Relaxed structures: IrNi4CuAl4

Biaxial strain was applied to IrNi4CuAl4 in the (100) plane. Positive strain is tensile. Indices refer to the conventional cell of the ordered crystal (Cm). The atoms and the rest of the lattice relaxed, so that the only stress is the imposed one.

IrNi4CuAl4 (Cm), -3% biaxial strain in the (100) plane, relaxed in PBEsol (VASP):
{"group": "Cm", "cell": {"a": 13.324, "b": 3.76, "c": 4.871, "beta": 108.08}, "sites": [["Al", "2a", 0.0026, 0, 0.0184], ["Al", "2a", 0.105, 0.5, 0.7979], ["Al", "2a", 0.2039, 0, 0.5749], ["Al", "2a", 0.3922, 0, 0.218], ["Cu", "2a", 0.295, 0.5, 0.3889], ["Ir", "2a", 0.407, 0, 0.7281], ["Ni", "2a", 0.0073, 0, 0.513], ["Ni", "2a", 0.0954, 0.5, 0.2912], ["Ni", "2a", 0.195, 0, 0.073], ["Ni", "2a", 0.2966, 0.5, 0.8966]]}

IrNi4CuAl4 (Cm), -1.5% biaxial strain in the (100) plane, relaxed in PBEsol (VASP):
{"group": "Cm", "cell": {"a": 13.25, "b": 3.818, "c": 4.945, "beta": 109.52}, "sites": [["Al", "2a", 0.0024, 0, 0.0187], ["Al", "2a", 0.1053, 0.5, 0.799], ["Al", "2a", 0.2027, 0, 0.5726], ["Al", "2a", 0.3934, 0, 0.2203], ["Cu", "2a", 0.295, 0.5, 0.3872], ["Ir", "2a", 0.4066, 0, 0.7293], ["Ni", "2a", 0.0065, 0, 0.5144], ["Ni", "2a", 0.0945, 0.5, 0.2907], ["Ni", "2a", 0.1958, 0, 0.0715], ["Ni", "2a", 0.2977, 0.5, 0.8962]]}

IrNi4CuAl4 (Cm), +1.5% biaxial strain in the (100) plane, relaxed in PBEsol (VASP):
{"group": "Cm", "cell": {"a": 13.066, "b": 3.934, "c": 5.097, "beta": 111.82}, "sites": [["Al", "2a", 0.0028, 0, 0.9871], ["Al", "2a", 0.1063, 0.5, 0.405], ["Al", "2a", 0.1998, 0, 0.8256], ["Al", "2a", 0.3959, 0, 0.5734], ["Cu", "2a", 0.2943, 0.5, 0.2104], ["Ir", "2a", 0.4055, 0, 0.0859], ["Ni", "2a", 0.0048, 0, 0.492], ["Ni", "2a", 0.0938, 0.5, 0.8896], ["Ni", "2a", 0.1979, 0, 0.3214], ["Ni", "2a", 0.299, 0.5, 0.7097]]}

IrNi4CuAl4 (Cm), +3% biaxial strain in the (100) plane, relaxed in PBEsol (VASP):
{"group": "Cm", "cell": {"a": 12.521, "b": 3.992, "c": 5.179, "beta": 108.98}, "sites": [["Al", "2a", 0.0032, 0, 0.9905], ["Al", "2a", 0.1074, 0.5, 0.3989], ["Al", "2a", 0.1983, 0, 0.8136], ["Al", "2a", 0.3968, 0, 0.5836], ["Cu", "2a", 0.2934, 0.5, 0.217], ["Ir", "2a", 0.4039, 0, 0.0925], ["Ni", "2a", 0.0037, 0, 0.4896], ["Ni", "2a", 0.0946, 0.5, 0.8808], ["Ni", "2a", 0.1997, 0, 0.3137], ["Ni", "2a", 0.2989, 0.5, 0.7198]]}

IrNi4CuAl4 (Cm), +3% biaxial strain in the (100) plane, other dimensions held, relaxed in PBEsol (VASP):
{"group": "Cm", "cell": {"a": 13.273, "b": 3.992, "c": 5.171, "beta": 111.86}, "sites": [["Al", "2a", 0.0017, 0, 0.0182], ["Al", "2a", 0.1054, 0.5, 0.8011], ["Al", "2a", 0.2007, 0, 0.5662], ["Al", "2a", 0.3956, 0, 0.2277], ["Cu", "2a", 0.2956, 0.5, 0.3835], ["Ir", "2a", 0.4064, 0, 0.735], ["Ni", "2a", 0.006, 0, 0.5198], ["Ni", "2a", 0.0933, 0.5, 0.2909], ["Ni", "2a", 0.1966, 0, 0.0647], ["Ni", "2a", 0.2987, 0.5, 0.8928]]}
